Relaxed structures: HfN

In HfN, every Hf atom was replaced by Zr or Nb. Each began in the structure of HfN, and the atoms and the lattice relaxed within its symmetry.

NbN (Fm-3m), held on the lattice of HfN, relaxed in PBEsol (GPAW):
{"group": "Fm-3m", "cell": {"a": 4.507}, "sites": [["N", "4b", 0, 0, 0.5], ["Nb", "4a", 0, 0, 0]]}
